Crystal record: Mg2ZrO4 (Fd-3m)

Mg2ZrO4 was modelled from Mg2SnO4 (Fd-3m) by replacing Sn by Zr.

Method
PBE: plane-wave DFT (VASP), gave the structure
PBE0: hybrid DFT (VASP), at the PBE geometry
MACE-MPA-0: machine-learned potential, relaxed for itself
r2SCAN: meta-GGA DFT (VASP), relaxed for itself

Computing times, on virtual CPUs of a shared server
Method | k-points | One run
PBE (VASP) | 5×5×5 | 73 s on 1 CPU
r2SCAN (VASP) | 5×5×5 | 2.4 min on 1 CPU
PBE0 (VASP) | 3×3×3 | 4.9 min on 6 CPUs
MACE-MPA-0 | n/a | 1 s on 1 CPU
One run is the wall time to compute the 14-atom cell from scratch, at fixed geometry with those k-points, plus any analysis of its bands, orbitals and charges, which differs between methods.

The PBE0 k-mesh misses a band edge, which was reached by a step of 0.09 eV along the PBE bands.

Structure
{"space_group": "Fd-3m (No. 227, origin choice 1)", "abc_angstrom": [8.705, 8.705, 8.705], "angles": [90, 90, 90], "sites": [["O", "32e", 0.118, 0.118, 0.382], ["Mg", "16d", 0.125, 0.125, 0.625], ["Zr", "8a", 0, 0, 0]]}

Mg has 6 O at 2.12 Å; Zr has 4 O at 1.99 Å.

Properties
Band gap (eV): PBE gives 4.51, PBE0 gives 6.79, r2SCAN gives 5.31
Formation energy (eV/atom): PBE gives −2.993, MACE-MPA-0 gives −3.055
Volume per atom (Å³): PBE gives 11.78, MACE-MPA-0 gives 11.84, r2SCAN gives 11.45
Mean static permittivity: PBE gives 10.1
Bulk modulus (GPa): PBE gives 142, MACE-MPA-0 gives 131
Harmonic-mean electron mass (m_e): PBE gives 0.398
Harmonic-mean hole mass (m_e): PBE gives 1.79
Long-wavelength refractive index: PBE gives 1.91
Shear modulus (GPa): PBE gives 62, MACE-MPA-0 gives 53
Debye temperature from elasticity (K): PBE gives 570, MACE-MPA-0 gives 527

In PBE the gap is indirect; the valence edge is mainly O p; the conduction edge is mainly O s, Mg s and Zr s.

Stability
At 0 K, PBE finds no imaginary vibration at the zone centre.